Relaxed structures: Fe5Pt4Ni4

In Fe5Pt4Ni4, one Fe atom in 10 (next to 4 Fe, 3 Ni and 5 Pt) was replaced by Co, Ga or Mo. All runs used one cell of 26 atoms, in which the atoms and the lattice relaxed.

Fe5Pt4Ni4 (P-1), spin-polarized, relaxed in PBEsol:
{"group": "P-1", "cell": {"a": 3.614, "b": 6.919, "c": 6.919, "alpha": 86.12, "beta": 74.89, "gamma": 74.86}, "sites": [["Fe", "1a", 0, 0, 0], ["Fe", "2i", 0.3004, 0.2397, 0.1594], ["Fe", "2i", 0.4599, 0.8404, 0.2399], ["Ni", "2i", 0.0738, 0.3159, 0.5365], ["Ni", "2i", 0.3897, 0.5365, 0.6841], ["Pt", "2i", 0.1455, 0.6249, 0.0842], ["Pt", "2i", 0.2296, 0.9158, 0.6249]]}

Fe5Pt4Ni4 (P-1), spin-polarized, relaxed in r2SCAN:
{"group": "P-1", "cell": {"a": 3.601, "b": 7.036, "c": 7.039, "alpha": 86.3, "beta": 75.19, "gamma": 75.21}, "sites": [["Fe", "1a", 0, 0, 0], ["Fe", "2i", 0.2986, 0.2433, 0.1594], ["Fe", "2i", 0.458, 0.8403, 0.2438], ["Ni", "2i", 0.0712, 0.3208, 0.5369], ["Ni", "2i", 0.3918, 0.537, 0.6793], ["Pt", "2i", 0.1447, 0.6255, 0.0851], ["Pt", "2i", 0.2296, 0.9151, 0.6256]]}

Co substituting for Fe (next to 4 Fe, 3 Ni and 5 Pt) in Fe5Pt4Ni4 (P-1), 1 in 10, spin-polarized, relaxed in PBEsol:
26
Lattice="-4.701 -4.7009 -1.8178 4.6978 -4.6982 -1.8163 0.0012 -0.001 7.2707" pbc="T T T"
Fe 0.371 -7.518 -1.82
Pt 2.536 -6.065 -1.81
Ni -1.039 -5.398 -1.817
Pt -1.375 -7.244 0.002
Ni 0.697 -5.736 0.002
Fe -2.843 -5.08 -0.006
Fe 2.847 -4.331 0.002
Ni -0.704 -3.662 -0.001
Pt 1.368 -2.172 -0.001
Fe 0.376 -7.512 1.821
Pt 2.545 -6.076 1.812
Ni -1.04 -5.391 1.819
Ni 1.037 -4.008 1.82
Pt -2.554 -3.337 1.817
Fe -0.373 -1.888 1.815
Pt -1.365 -7.245 3.634
Ni 0.699 -5.736 3.636
Fe -2.846 -5.086 3.642
Fe 2.843 -4.339 3.635
Ni -0.701 -3.661 3.637
Pt 1.366 -2.165 3.637
Fe -0.003 -0.02 3.672
Ni 1.029 -3.994 5.452
Pt -2.532 -3.324 5.455
Co -0.367 -1.798 5.456
Fe 0.007 -0.016 7.233

Co substituting for Fe (next to 4 Fe, 3 Ni and 5 Pt) in Fe5Pt4Ni4 (P-1), 1 in 10, spin-polarized, relaxed in r2SCAN:
26
Lattice="-4.7932 -4.7991 -1.811 4.7821 -4.787 -1.8137 -0.0021 0.0008 7.2474" pbc="T T T"
Fe 0.389 -7.653 -1.815
Pt 2.574 -6.178 -1.808
Ni -1.035 -5.482 -1.81
Pt -1.393 -7.388 -0.002
Ni 0.685 -5.823 -0.002
Fe -2.889 -5.201 -0.011
Fe 2.884 -4.401 -0.001
Ni -0.701 -3.756 -0.005
Pt 1.384 -2.223 0.001
Fe 0.395 -7.602 1.813
Pt 2.594 -6.184 1.805
Ni -1.048 -5.464 1.808
Ni 1.03 -4.106 1.816
Pt -2.613 -3.411 1.809
Fe -0.406 -1.952 1.807
Pt -1.382 -7.395 3.624
Ni 0.671 -5.816 3.621
Fe -2.848 -5.202 3.634
Fe 2.839 -4.39 3.624
Ni -0.698 -3.738 3.628
Pt 1.38 -2.195 3.62
Fe -0.007 -0.032 3.776
Ni 1.033 -4.083 5.43
Pt -2.599 -3.396 5.439
Co -0.401 -1.914 5.44
Fe -0.002 -0.041 7.104

Ga substituting for Fe (next to 4 Fe, 3 Ni and 5 Pt) in Fe5Pt4Ni4 (P-1), 1 in 10, spin-polarized, relaxed in PBEsol:
26
Lattice="-4.7084 -4.7532 -1.8153 4.6984 -4.743 -1.8159 -0.0004 0 7.2625" pbc="T T T"
Fe -0.011 -9.477 -3.542
Fe 0.367 -7.566 -1.813
Pt 2.535 -6.121 -1.805
Ni -1.042 -5.444 -1.816
Fe -0.014 -9.485 -0.088
Pt -1.381 -7.314 0.001
Ni 0.696 -5.8 0.004
Fe -2.838 -5.127 0.008
Fe 2.832 -4.352 -0.001
Ni -0.699 -3.737 0.027
Pt 1.369 -2.166 0.006
Fe 0.364 -7.604 1.814
Pt 2.526 -6.123 1.805
Ni -1.034 -5.447 1.816
Ni 1.042 -4.043 1.815
Pt -2.556 -3.366 1.814
Fe -0.384 -1.917 1.818
Pt -1.387 -7.306 3.63
Ni 0.7 -5.802 3.628
Fe -2.842 -5.121 3.622
Fe 2.844 -4.356 3.632
Ni -0.701 -3.745 3.605
Pt 1.37 -2.179 3.624
Ni 1.047 -4.071 5.447
Pt -2.564 -3.383 5.448
Ga -0.385 -1.895 5.444

Ga substituting for Fe (next to 4 Fe, 3 Ni and 5 Pt) in Fe5Pt4Ni4 (P-1), 1 in 10, spin-polarized, relaxed in r2SCAN:
26
Lattice="-4.7758 -4.8683 -1.8124 4.7429 -4.835 -1.8136 -0.0009 -0.0007 7.2537" pbc="T T T"
Fe -0.035 -9.689 -3.541
Fe 0.368 -7.668 -1.808
Pt 2.57 -6.244 -1.805
Ni -1.054 -5.538 -1.811
Pt -1.412 -7.468 0.005
Ni 0.681 -5.904 0.004
Fe -2.885 -5.259 0.007
Fe 2.86 -4.426 -0.002
Ni -0.696 -3.852 0.031
Pt 1.366 -2.212 -0.003
Fe 4.734 -4.828 1.726
Fe 0.367 -7.716 1.81
Pt 2.56 -6.244 1.806
Ni -1.044 -5.54 1.815
Ni 1.036 -4.151 1.817
Pt -2.615 -3.447 1.812
Fe -0.411 -2.014 1.813
Pt -1.404 -7.459 3.625
Ni 0.68 -5.902 3.624
Fe -2.884 -5.255 3.62
Fe 2.866 -4.431 3.629
Ni -0.697 -3.858 3.597
Pt 1.36 -2.221 3.63
Ni 1.04 -4.179 5.438
Pt -2.626 -3.461 5.441
Ga -0.421 -2.019 5.44

Mo substituting for Fe (next to 4 Fe, 3 Ni and 5 Pt) in Fe5Pt4Ni4 (P-1), 1 in 10, spin-polarized, relaxed in PBEsol (doubtful):
26
Lattice="-4.7234 -4.6923 -1.8267 4.7299 -4.6989 -1.8266 0.0001 0.0002 7.3062" pbc="T T T"
Fe 0.375 -7.522 -1.838
Pt 2.531 -6.063 -1.797
Ni -1.035 -5.4 -1.826
Pt -1.344 -7.255 -0.001
Ni 0.682 -5.726 0.005
Fe -2.83 -5.071 -0.004
Fe 2.846 -4.322 -0.001
Ni -0.709 -3.66 0.009
Pt 1.403 -2.166 0.03
Fe -0.003 -0.002 0.026
Fe 0.378 -7.536 1.839
Pt 2.536 -6.066 1.797
Ni -1.044 -5.405 1.826
Ni 1.044 -4.001 1.826
Pt -2.569 -3.336 1.825
Fe -0.379 -1.869 1.825
Ni 0.707 -5.73 3.649
Ni -0.707 -3.659 3.644
Pt 1.406 -2.168 3.621
Fe 0.004 -0.013 3.629
Pt -1.372 -7.237 3.654
Fe -2.831 -5.061 3.657
Fe 2.858 -4.33 3.654
Ni 1.035 -3.994 5.48
Pt -2.548 -3.327 5.482
Mo -0.357 -1.776 5.479

Mo substituting for Fe (next to 4 Fe, 3 Ni and 5 Pt) in Fe5Pt4Ni4 (P-1), 1 in 10, spin-polarized, relaxed in r2SCAN (doubtful):
26
Lattice="-4.8438 -4.7883 -1.8109 4.8589 -4.8029 -1.8123 -0.001 0.0014 7.2428" pbc="T T T"
Fe 0.417 -7.665 -1.825
Pt 2.601 -6.182 -1.784
Ni -1.03 -5.484 -1.809
Fe 4.852 -4.806 -1.789
Pt -1.365 -7.41 -0.002
Ni 0.674 -5.841 0.003
Fe -2.868 -5.197 -0.008
Fe 2.876 -4.395 -0.003
Ni -0.687 -3.766 0.017
Pt 1.431 -2.206 0.027
Fe 0.42 -7.655 1.822
Pt 2.614 -6.188 1.783
Ni -1.047 -5.49 1.803
Ni 1.052 -4.121 1.811
Pt -2.632 -3.414 1.805
Fe -0.406 -1.93 1.809
Pt -1.385 -7.391 3.621
Ni 0.689 -5.821 3.616
Fe -2.842 -5.179 3.629
Fe 2.87 -4.388 3.626
Ni -0.695 -3.749 3.602
Pt 1.432 -2.205 3.593
Fe 0.001 -0.005 3.601
Ni 1.048 -4.089 5.426
Pt -2.603 -3.4 5.435
Mo -0.391 -1.904 5.437
